Relaxed structures: Hf3ZrO8

In Hf3ZrO8, every Zr atom was replaced by Ti, Ge or Sn. Each began in the structure of Hf3ZrO8, and the atoms and the lattice relaxed within its symmetry.

Hf3TiO8 (Amm2), unstable to distortion according to a learned potential, relaxed in PBE (GPAW) (doubtful):
{"group": "Amm2", "cell": {"a": 3.564, "b": 7.11, "c": 10.487}, "sites": [["Hf", "2a", 0, 0, 0.999], ["Hf", "4e", 0.5, 0.2469, 0.7503], ["O", "2b", 0.5, 0, 0.1517], ["O", "2b", 0.5, 0, 0.4161], ["O", "2b", 0.5, 0, 0.6549], ["O", "2b", 0.5, 0, 0.9012], ["O", "4d", 0, 0.2396, 0.5912], ["O", "4d", 0, 0.2473, 0.3462], ["Ti", "2a", 0, 0, 0.5019]]}

Hf3GeO8 (Amm2), unstable to distortion according to a learned potential, relaxed in PBE (GPAW) (doubtful):
{"group": "Amm2", "cell": {"a": 3.607, "b": 6.945, "c": 10.733}, "sites": [["Ge", "2a", 0, 0, 0.4933], ["Hf", "2a", 0, 0, 0.9986], ["Hf", "4e", 0.5, 0.2468, 0.7531], ["O", "2b", 0.5, 0, 0.1518], ["O", "2b", 0.5, 0, 0.4193], ["O", "2b", 0.5, 0, 0.667], ["O", "2b", 0.5, 0, 0.9073], ["O", "4d", 0, 0.2296, 0.5849], ["O", "4d", 0, 0.2407, 0.3433]]}

Hf3SnO8 (Amm2), unstable to distortion according to a learned potential, relaxed in PBE (GPAW):
{"group": "Amm2", "cell": {"a": 3.587, "b": 7.246, "c": 10.613}, "sites": [["Hf", "2a", 0, 0, 0.9981], ["Hf", "4e", 0.5, 0.2493, 0.7496], ["O", "2b", 0.5, 0, 0.1543], ["O", "2b", 0.5, 0, 0.4042], ["O", "2b", 0.5, 0, 0.6562], ["O", "2b", 0.5, 0, 0.904], ["O", "4d", 0, 0.2453, 0.8448], ["O", "4d", 0, 0.2488, 0.5953], ["Sn", "2a", 0, 0, 0.5037]]}

Hf3GeO8 (Amm2), held on the lattice of Hf3ZrO8, relaxed in PBE (GPAW) (doubtful):
{"group": "Amm2", "cell": {"a": 3.607, "b": 7.209, "c": 10.477}, "sites": [["Ge", "2a", 0, 0, 0.5083], ["Hf", "2a", 0, 0, 0.9956], ["Hf", "4e", 0.5, 0.2456, 0.7506], ["O", "2b", 0.5, 0, 0.1538], ["O", "2b", 0.5, 0, 0.417], ["O", "2b", 0.5, 0, 0.6603], ["O", "2b", 0.5, 0, 0.9049], ["O", "4d", 0, 0.2338, 0.5872], ["O", "4d", 0, 0.2419, 0.8421]]}
